Relaxed structures: Hf4N3

Films of Hf4N3 with (100) faces were cut to different thicknesses. Each has the bulk's composition, and bare surfaces. The in-plane lattice was held at the bulk's, and all atoms relaxed.

Hf4N3 (I4/mmm), relaxed in PBE (Quantum ESPRESSO):
{"group": "I4/mmm", "cell": {"a": 4.532, "c": 9.127}, "sites": [["Hf", "4c", 0, 0.5, 0], ["Hf", "4e", 0, 0, 0.2606], ["N", "2b", 0, 0, 0.5], ["N", "4d", 0, 0.5, 0.25]]}

The (100) surface of Hf4N3 (I4/mmm), 4.5 Å film, relaxed in PBE (Quantum ESPRESSO):
14
Lattice="4.5323 0 0 0 9.1272 0 0 0 15.2691" pbc="T T F"
N 2.266 0 6.412
N 0 2.308 6.375
N 0 6.819 6.375
Hf 0 4.564 6.545
Hf 0 0 6.587
Hf 2.266 2.176 6.609
Hf 2.266 6.951 6.609
Hf 2.266 0 8.724
Hf 0 2.388 8.66
Hf 2.266 4.564 8.682
Hf 0 6.74 8.66
N 2.266 2.256 8.894
N 0 4.564 8.857
N 2.266 6.872 8.894

The (100) surface of Hf4N3 (I4/mmm), 6.8 Å film, relaxed in PBE (Quantum ESPRESSO):
21
Lattice="4.5323 0 0 0 9.1272 0 0 0 17.5383" pbc="T T F"
N 2.266 0 6.339
N 0 2.293 6.38
N 0 6.834 6.38
Hf 0 0 6.515
Hf 2.266 2.158 6.634
Hf 0 4.564 6.624
Hf 2.266 6.969 6.634
Hf 2.266 0 8.769
Hf 0 2.256 8.769
N 2.266 2.277 8.769
N 0 4.564 8.769
Hf 2.266 4.564 8.769
Hf 0 6.871 8.769
N 2.266 6.851 8.769
Hf 2.266 2.158 10.904
Hf 0 4.564 10.914
Hf 2.266 6.969 10.904
Hf 0 0 11.023
N 2.266 0 11.199
N 0 2.293 11.159
N 0 6.834 11.159

The (100) surface of Hf4N3 (I4/mmm), 9.1 Å film, relaxed in PBE (Quantum ESPRESSO):
28
Lattice="4.5323 0 0 0 9.1272 0 0 0 19.8074" pbc="T T F"
N 2.266 0 6.416
N 0 2.29 6.413
N 0 6.837 6.413
Hf 0 0 6.597
Hf 2.266 2.155 6.624
Hf 0 4.564 6.565
Hf 2.266 6.972 6.624
N 0 4.564 8.714
Hf 2.266 4.564 8.73
Hf 2.266 0 8.814
Hf 0 2.33 8.796
N 2.266 2.286 8.768
Hf 0 6.797 8.796
N 2.266 6.841 8.768
Hf 2.266 2.233 11.011
N 0 2.278 11.04
Hf 0 4.564 10.993
N 0 6.85 11.04
Hf 2.266 6.894 11.011
Hf 0 0 11.077
N 2.266 0 11.093
Hf 2.266 0 13.242
Hf 0 2.409 13.183
Hf 2.266 4.564 13.211
Hf 0 6.718 13.183
N 2.266 2.274 13.394
N 0 4.564 13.391
N 2.266 6.853 13.394

The (100) surface of Hf4N3 (I4/mmm), 11.3 Å film, relaxed in PBE (Quantum ESPRESSO):
35
Lattice="4.5323 0 0 0 9.1272 0 0 0 22.0766" pbc="T T F"
N 2.266 0 6.386
N 0 2.299 6.404
N 0 6.828 6.404
Hf 0 0 6.569
Hf 2.266 2.159 6.625
Hf 0 4.564 6.601
Hf 2.266 6.968 6.625
Hf 2.266 0 8.779
Hf 0 2.332 8.786
N 2.266 2.277 8.792
N 0 4.564 8.784
Hf 2.266 4.564 8.758
Hf 0 6.796 8.786
N 2.266 6.851 8.792
Hf 0 0 11.038
N 2.266 0 11.038
Hf 2.266 2.178 11.038
N 0 2.29 11.038
Hf 0 4.564 11.038
N 0 6.838 11.038
Hf 2.266 6.949 11.038
Hf 2.266 0 13.298
Hf 0 2.332 13.291
N 2.266 2.277 13.284
N 0 4.564 13.293
Hf 2.266 4.564 13.318
Hf 0 6.796 13.291
N 2.266 6.851 13.284
Hf 0 0 15.507
Hf 2.266 2.159 15.452
Hf 0 4.564 15.476
Hf 2.266 6.968 15.452
N 2.266 0 15.691
N 0 2.299 15.673
N 0 6.828 15.673
